Ga2Ni2Sn (P4/mbm)

Ga2Ni2Sn was built from Hf2Ni2Sn (P4/mbm) by replacing Hf by Ga.

Method
We optimised the atoms and lattice with plane-wave PBE in VASP, keeping the symmetry. For comparison we relaxed it with the machine-learned potential SevenNet-0.

Computing times, on virtual CPUs of a shared server
Method | k-points | One run
PBE (VASP) | 5×5×9 | 2.5 min on 1 CPU
r2SCAN (VASP) | 5×5×9 | 2.6 min on 4 CPUs
SevenNet-0 | n/a | under 1 s on 1 CPU
One run is the wall time to compute the 10-atom cell from scratch, at fixed geometry with those k-points, plus any analysis of its bands, orbitals and charges, which differs between methods.

The density of states is a broadened average over interpolated bands, and can be 20% or more from the value at the Fermi level itself. The properties listed below are for a state with no moment on Ni.

Structure
data_Ga2Ni2Sn
_symmetry_space_group_name_H-M 'P4/mbm'
_symmetry_Int_Tables_number 127
_cell_length_a 7.257
_cell_length_b 7.257
_cell_length_c 2.907
_cell_angle_alpha 90
_cell_angle_beta 90
_cell_angle_gamma 90
loop_
_atom_site_label
_atom_site_fract_x
_atom_site_fract_y
_atom_site_fract_z
Ni1 0.359 0.141 0
Sn1 0 0 0
Ga1 0.1506 0.3494 0.5

Properties
Property | PBE | SevenNet-0
Formation energy (eV/atom) | −0.143 | −0.234
Volume per atom (Å³) | 15.31 | 15.00
Bulk modulus (GPa) | n/a | 120
Density of states at E_F (states/eV per atom) | 0.44 | n/a

It has no band gap in PBE.

Stability
At 0 K, SevenNet-0 finds no imaginary vibration in a supercell of 40 atoms.